Trigonal Ba2I3Br from first principles

Ba2I3Br was built from Ba2H3Br (P-3m1) by replacing H by I.

We optimised the atoms and lattice with plane-wave HSE06 in VASP, keeping the symmetry. For comparison we relaxed it with r2SCAN (VASP) and the machine-learned potential SevenNet-0.

Computing times, on virtual CPUs of a shared AMD EPYC server
Method | k-points | One run
HSE06 (VASP) | 3×3×2 | not given
r2SCAN (VASP) | 5×5×3 | not given
GLLB-SC (GPAW) | 5×5×3 | 85 s on 2 CPUs
SCAN0 (VASP) | 3×3×1 | not given
SevenNet-0 | n/a | under 1 s on 1 CPU
One run is the wall time to compute the 6-atom cell from scratch, at fixed geometry with those k-points, plus any analysis of its bands, orbitals and charges, which differs between methods. Semilocal runs correct the energies, forces and stresses of HSE06 (VASP) for a coarse k-mesh, and a single run's time leaves them out.

An atom moved by 0.9 Å as the cell relaxed, so its bonds may not be those that it was built with. The cell's proportions changed by 31% as it relaxed. A machine-learned potential finds that this structure, once disturbed, distorts and gains at least 151 meV per atom. Spin-orbit coupling is left out of the properties listed below, though the crystal holds I. The formation energy's elemental references include the Br2 molecule and the I2 molecule. The HSE06 k-mesh is coarse, which can put its gap about 0.05 eV off. A review of the runs doubts the harmonic-mean electron mass from r2SCAN (VASP), as the result may have an error that comes from the set-up or the analysis.

The crystal is trigonal (P-3m1). Its primitive cell in POSCAR format:
Ba2I3Br
1.0
5.9039 0 0
-2.952 5.113 0
0 0 8.0986
I Br Ba
3 1 2
Direct
0 0 0
0.3333 0.6667 0.7167
0.6667 0.3333 0.2833
0 0 0.5
0.3333 0.6667 0.2745
0.6667 0.3333 0.7255

Method | Band gap (eV) | Formation energy (eV/atom) | Volume per atom (Å³) | Harmonic-mean electron mass (m_e)
HSE06 | 3.62 | −2.037 | 40.74 | 0.370
r2SCAN | 3.05 | −2.193 | 40.24 | n/a
SevenNet-0 | n/a | −1.950 | 40.04 | n/a

In HSE06 the gap is direct; the valence edge is mainly I p and Br p. GLLB-SC in the program GPAW disagrees on the band gap, giving 5.32 eV. Local-orbital PBEsol in the program SIESTA disagrees on the volume per atom, giving 36.26 Å³.

At 0 K, PBEsol in the program GPAW finds it unstable against strain, though PBEsol in the program VASP finds no imaginary vibration at the zone centre.